Cubic Fe4Ni8In3Ga from first principles

Fe4Ni8In3Ga was built from FeCo2Ga (Fm-3m) by replacing 75% of the Ga by In in an ordered pattern, then replacing Co by Ni.

PBEsol: plane-wave DFT (Quantum ESPRESSO), gave the structure
MACE-MPA-0: machine-learned potential, relaxed for itself
r2SCAN: meta-GGA DFT (VASP), relaxed for itself

Computing times, on virtual CPUs of a shared AMD EPYC server
Method | k-points | One run
PBEsol (Quantum ESPRESSO) | 5×5×5 | 5.1 min on 8 CPUs
r2SCAN (VASP) | 5×5×5 | not given
MACE-MPA-0 | n/a | under 1 s on 1 CPU
PBEsol+DMFT (w2dynamics) | 6×6×6 | not given
One run is the wall time to compute the 16-atom cell from scratch, at fixed geometry with those k-points, plus any analysis of its bands, orbitals and charges, which differs between methods. DMFT's k-points and times are for primitive cells, which can have fewer atoms, and one run covers its bands and all the iterations of its loop.

The density of states is a broadened average over interpolated bands, and can be 20% or more from the value at the Fermi level itself. The spins were started parallel, and another order may lie lower.

The crystal is cubic (Pm-3m). Its primitive cell in extended XYZ format, in Å:
16
Lattice="0 5.8556 0 0 0 5.8556 5.8556 0 0" pbc="T T T"
Fe 0 0 0
Fe 2.928 0 2.928
Fe 2.928 2.928 0
Fe 0 2.928 2.928
Ni 1.534 1.394 1.394
Ni 4.322 1.394 4.461
Ni 4.322 4.461 1.394
Ni 1.534 4.461 4.461
Ni 4.322 4.461 4.461
Ni 1.534 4.461 1.394
Ni 1.534 1.394 4.461
Ni 4.322 1.394 1.394
In 2.928 2.928 2.928
In 0 2.928 0
In 0 0 2.928
Ga 2.928 0 0

Formation energy (eV/atom): PBEsol gives −0.051, MACE-MPA-0 gives −0.042, r2SCAN gives −0.091
Spin moment per atom (μB): PBEsol gives 0.86, r2SCAN gives 0.92
Volume per atom (Å³): PBEsol gives 12.55, MACE-MPA-0 gives 13.35, r2SCAN gives 12.85
Density of states within 0.4 eV of E_F (states/eV per atom): PBEsol gives 1.01, r2SCAN gives 0.80

It has no band gap in PBEsol, and the states at the Fermi level are mainly Ni d and Fe d. r2SCAN-L in the program VASP has no result, as it failed a test of convergence. Dynamical mean-field theory (PBEsol+DMFT in w2dynamics; U = 6.6 eV and J = 0.82 eV on Fe d; U = 8.5 eV and J = 0.93 eV on Ni d) describes the paramagnet at 600 K. Such results depend on U and J. The paramagnet is a metal whose carriers scatter strongly off the large moments of Fe, so no mass enhancement is given. It has unscreened d moments of up to 2.6 μB.

At 0 K, MACE-MPA-0 finds it unstable, with imaginary vibration at the zone centre (down to 35i cm⁻¹).